Relaxed structures: CoNi2Cu2

Biaxial strain was applied to CoNi2Cu2 in the (0001) plane. Positive strain is tensile. The atoms and the rest of the lattice relaxed, so that the only stress is the imposed one.

CoNi2Cu2 (R3m), -0.5% biaxial strain in the (0001) plane, spin-polarized, relaxed in PBEsol (VASP):
{"group": "R3m", "cell": {"a": 2.455, "c": 30.596}, "sites": [["Co", "3a", 0, 0, 0.9985], ["Cu", "3a", 0, 0, 0.2002], ["Cu", "3a", 0, 0, 0.4], ["Ni", "3a", 0, 0, 0.6012], ["Ni", "3a", 0, 0, 0.8001]]}

CoNi2Cu2 (R3m), -1% biaxial strain in the (0001) plane, spin-polarized, relaxed in PBEsol (VASP):
{"group": "R3m", "cell": {"a": 2.442, "c": 30.692}, "sites": [["Co", "3a", 0, 0, 0.0015], ["Cu", "3a", 0, 0, 0.6], ["Cu", "3a", 0, 0, 0.7998], ["Ni", "3a", 0, 0, 0.1999], ["Ni", "3a", 0, 0, 0.3988]]}

CoNi2Cu2 (R3m), -1.5% biaxial strain in the (0001) plane, spin-polarized, relaxed in PBEsol (VASP):
{"group": "R3m", "cell": {"a": 2.43, "c": 30.789}, "sites": [["Co", "3a", 0, 0, 0.9985], ["Cu", "3a", 0, 0, 0.2002], ["Cu", "3a", 0, 0, 0.3999], ["Ni", "3a", 0, 0, 0.6012], ["Ni", "3a", 0, 0, 0.8001]]}

CoNi2Cu2 (R3m), -1.5% biaxial strain in the (0001) plane, other dimensions held, spin-polarized, relaxed in PBEsol (VASP):
{"group": "R3m", "cell": {"a": 2.43, "c": 30.498}, "sites": [["Co", "3a", 0, 0, 0.9986], ["Cu", "3a", 0, 0, 0.2002], ["Cu", "3a", 0, 0, 0.4], ["Ni", "3a", 0, 0, 0.6011], ["Ni", "3a", 0, 0, 0.8001]]}
